Relaxed structures: PbSnSSe

One point defect at a time was put into PbSnSSe: S vacancy; Pb-on-Sn antisite; Pb vacancy. The perfect cell has 32 atoms. Its lattice was held, and the atoms relaxed.

PbSnSSe (Pmm2), relaxed in r2SCAN (VASP):
{"group": "Pmm2", "cell": {"a": 4.205, "b": 6.0, "c": 4.408}, "sites": [["Pb", "1d", 0.5, 0.5, 0.7385], ["S", "1c", 0.5, 0, 0.8124], ["Se", "1b", 0, 0.5, 0.2454], ["Sn", "1a", 0, 0, 0.2036]]}

PbSnSSe (Pmm2), relaxed in PBE (CP2K):
{"group": "Pmm2", "cell": {"a": 4.275, "b": 6.062, "c": 4.41}, "sites": [["Pb", "1c", 0.5, 0, 0.7424], ["S", "1d", 0.5, 0.5, 0.7993], ["Se", "1a", 0, 0, 0.2523], ["Sn", "1b", 0, 0.5, 0.206]]}

A neutral S vacancy in PbSnSSe (Pmm2), 32-atom cell, relaxed in r2SCAN (VASP):
{"group": "Fmm2", "cell": {"a": 12.0, "b": 16.818, "c": 17.631}, "sites": [["Pb", "8b", 0.25, 0.25, 0.0596], ["Pb", "8b", 0.25, 0.25, 0.3098], ["Pb", "8d", 0.2479, 0, 0.8071], ["Pb", "8d", 0.2482, 0, 0.5589], ["S", "4a", 0, 0, 0.0836], ["S", "4a", 0, 0, 0.5805], ["S", "4a", 0, 0, 0.7955], ["S", "8c", 0, 0.2398, 0.5388], ["S", "8c", 0, 0.2463, 0.8306], ["Se", "16e", 0.2491, 0.1267, 0.9372], ["Se", "16e", 0.2493, 0.1229, 0.1875], ["Sn", "8c", 0, 0.0968, 0.1982], ["Sn", "8c", 0, 0.1135, 0.6863], ["Sn", "8c", 0, 0.1345, 0.4303], ["Sn", "8c", 0, 0.1392, 0.9395]]}

A neutral S vacancy in PbSnSSe (Pmm2), 32-atom cell, relaxed in PBEsol (Quantum ESPRESSO):
{"group": "Fmm2", "cell": {"a": 11.84, "b": 16.718, "c": 17.111}, "sites": [["Pb", "8b", 0.25, 0.25, 0.061], ["Pb", "8b", 0.25, 0.25, 0.31], ["Pb", "8d", 0.2481, 0, 0.5592], ["Pb", "8d", 0.2495, 0, 0.3089], ["S", "4a", 0, 0, 0.0782], ["S", "4a", 0, 0, 0.5762], ["S", "4a", 0, 0, 0.8023], ["S", "8c", 0, 0.2401, 0.545], ["S", "8c", 0, 0.2478, 0.8257], ["Se", "16e", 0.2487, 0.1261, 0.936], ["Se", "16e", 0.249, 0.1235, 0.1862], ["Sn", "8c", 0, 0.0995, 0.1975], ["Sn", "8c", 0, 0.1153, 0.6869], ["Sn", "8c", 0, 0.133, 0.4327], ["Sn", "8c", 0, 0.1373, 0.9383]]}

A neutral S vacancy in PbSnSSe (Pmm2), 32-atom cell, relaxed in PBE (CP2K):
{"group": "Fmm2", "cell": {"a": 12.123, "b": 17.101, "c": 17.64}, "sites": [["Pb", "8b", 0.25, 0.25, 0.0603], ["Pb", "8b", 0.25, 0.25, 0.3104], ["Pb", "8d", 0.2482, 0, 0.5594], ["Pb", "8d", 0.2484, 0, 0.8079], ["S", "4a", 0, 0, 0.0788], ["S", "4a", 0, 0, 0.5781], ["S", "4a", 0, 0, 0.7994], ["S", "8c", 0, 0.2412, 0.5432], ["S", "8c", 0, 0.2484, 0.8274], ["Se", "16e", 0.249, 0.1256, 0.9368], ["Se", "16e", 0.2491, 0.1239, 0.1871], ["Sn", "8c", 0, 0.099, 0.196], ["Sn", "8c", 0, 0.1148, 0.6865], ["Sn", "8c", 0, 0.1341, 0.4334], ["Sn", "8c", 0, 0.1383, 0.9379]]}

A neutral Pb-on-Sn antisite in PbSnSSe (Pmm2), 32-atom cell, relaxed in r2SCAN (VASP):
{"group": "Fmm2", "cell": {"a": 12.0, "b": 16.818, "c": 17.631}, "sites": [["Pb", "4a", 0, 0, 0.0564], ["Pb", "16e", 0.2492, 0.125, 0.1853], ["Pb", "16e", 0.2498, 0.1253, 0.935], ["S", "8c", 0, 0.1182, 0.1956], ["S", "8c", 0, 0.123, 0.4533], ["S", "8c", 0, 0.1231, 0.7084], ["S", "8c", 0, 0.1377, 0.947], ["Se", "8b", 0.25, 0.25, 0.0608], ["Se", "8b", 0.25, 0.25, 0.3117], ["Se", "8d", 0.2484, 0, 0.5618], ["Se", "8d", 0.2498, 0, 0.8109], ["Sn", "4a", 0, 0, 0.2972], ["Sn", "4a", 0, 0, 0.5515], ["Sn", "4a", 0, 0, 0.8059], ["Sn", "8c", 0, 0.2463, 0.8041], ["Sn", "8c", 0, 0.247, 0.5502]]}

A neutral Pb-on-Sn antisite in PbSnSSe (Pmm2), 32-atom cell, relaxed in PBEsol (Quantum ESPRESSO):
{"group": "Fmm2", "cell": {"a": 11.84, "b": 16.718, "c": 17.111}, "sites": [["Pb", "4a", 0, 0, 0.0557], ["Pb", "16e", 0.2495, 0.1252, 0.936], ["Pb", "16e", 0.2499, 0.1251, 0.6862], ["S", "8c", 0, 0.1224, 0.1972], ["S", "8c", 0, 0.1239, 0.6996], ["S", "8c", 0, 0.125, 0.4481], ["S", "8c", 0, 0.1314, 0.9451], ["Se", "8b", 0.25, 0.25, 0.0628], ["Se", "8b", 0.25, 0.25, 0.3131], ["Se", "8d", 0.2472, 0, 0.5633], ["Se", "8d", 0.2499, 0, 0.8129], ["Sn", "4a", 0, 0, 0.3031], ["Sn", "4a", 0, 0, 0.5532], ["Sn", "4a", 0, 0, 0.8039], ["Sn", "8c", 0, 0.2487, 0.5521], ["Sn", "8c", 0, 0.2492, 0.8036]]}

A neutral Pb-on-Sn antisite in PbSnSSe (Pmm2), 32-atom cell, relaxed in PBE (CP2K):
{"group": "Fmm2", "cell": {"a": 12.123, "b": 17.101, "c": 17.64}, "sites": [["Pb", "4a", 0, 0, 0.0555], ["Pb", "16e", 0.2495, 0.1253, 0.9356], ["Pb", "16e", 0.2498, 0.125, 0.6858], ["S", "8c", 0, 0.1219, 0.1978], ["S", "8c", 0, 0.1241, 0.7014], ["S", "8c", 0, 0.1247, 0.4495], ["S", "8c", 0, 0.1315, 0.9466], ["Se", "8b", 0.25, 0.25, 0.0631], ["Se", "8b", 0.25, 0.25, 0.3131], ["Se", "8d", 0.2477, 0, 0.5633], ["Se", "8d", 0.2499, 0, 0.8131], ["Sn", "4a", 0, 0, 0.3014], ["Sn", "4a", 0, 0, 0.5517], ["Sn", "4a", 0, 0, 0.8028], ["Sn", "8c", 0, 0.2487, 0.5508], ["Sn", "8c", 0, 0.2488, 0.8029]]}

A neutral Pb vacancy in PbSnSSe (Pmm2), 32-atom cell, relaxed in r2SCAN (VASP):
{"group": "Fmm2", "cell": {"a": 12.0, "b": 16.818, "c": 17.631}, "sites": [["Pb", "4a", 0, 0, 0.3081], ["Pb", "4a", 0, 0, 0.5619], ["Pb", "4a", 0, 0, 0.8135], ["Pb", "8c", 0, 0.2455, 0.0599], ["Pb", "8c", 0, 0.2498, 0.8121], ["S", "8b", 0.25, 0.25, 0.0756], ["S", "8b", 0.25, 0.25, 0.332], ["S", "8d", 0.2467, 0, 0.5763], ["S", "8d", 0.2499, 0, 0.8287], ["Se", "8c", 0, 0.1229, 0.9383], ["Se", "8c", 0, 0.1234, 0.1876], ["Se", "8c", 0, 0.1254, 0.439], ["Se", "8c", 0, 0.1255, 0.6879], ["Sn", "16e", 0.2456, 0.1245, 0.926], ["Sn", "16e", 0.2459, 0.1213, 0.1692]]}

A neutral Pb vacancy in PbSnSSe (Pmm2), 32-atom cell, relaxed in PBEsol (Quantum ESPRESSO):
{"group": "Fmm2", "cell": {"a": 11.84, "b": 16.718, "c": 17.111}, "sites": [["Pb", "4a", 0, 0, 0.3094], ["Pb", "4a", 0, 0, 0.5623], ["Pb", "4a", 0, 0, 0.8144], ["Pb", "8c", 0, 0.2463, 0.0611], ["Pb", "8c", 0, 0.2496, 0.8132], ["S", "8b", 0.25, 0.25, 0.0721], ["S", "8b", 0.25, 0.25, 0.3292], ["S", "8d", 0.2476, 0, 0.5715], ["S", "8d", 0.25, 0, 0.3234], ["Se", "8c", 0, 0.1218, 0.9404], ["Se", "8c", 0, 0.1234, 0.1875], ["Se", "8c", 0, 0.1251, 0.4389], ["Se", "8c", 0, 0.1254, 0.6885], ["Sn", "16e", 0.2459, 0.1243, 0.9288], ["Sn", "16e", 0.246, 0.1203, 0.1715]]}

A neutral Pb vacancy in PbSnSSe (Pmm2), 32-atom cell, relaxed in PBE (CP2K):
{"group": "Fmm2", "cell": {"a": 12.123, "b": 17.101, "c": 17.64}, "sites": [["Pb", "4a", 0, 0, 0.3091], ["Pb", "4a", 0, 0, 0.5627], ["Pb", "4a", 0, 0, 0.814], ["Pb", "8c", 0, 0.246, 0.0607], ["Pb", "8c", 0, 0.2497, 0.813], ["S", "8b", 0.25, 0.25, 0.0729], ["S", "8b", 0.25, 0.25, 0.3297], ["S", "8d", 0.2457, 0, 0.5741], ["S", "8d", 0.2499, 0, 0.8252], ["Se", "8c", 0, 0.1228, 0.9395], ["Se", "8c", 0, 0.1242, 0.1891], ["Se", "8c", 0, 0.1252, 0.4397], ["Se", "8c", 0, 0.1254, 0.6889], ["Sn", "16e", 0.2459, 0.1248, 0.9267], ["Sn", "16e", 0.2462, 0.1208, 0.1702]]}
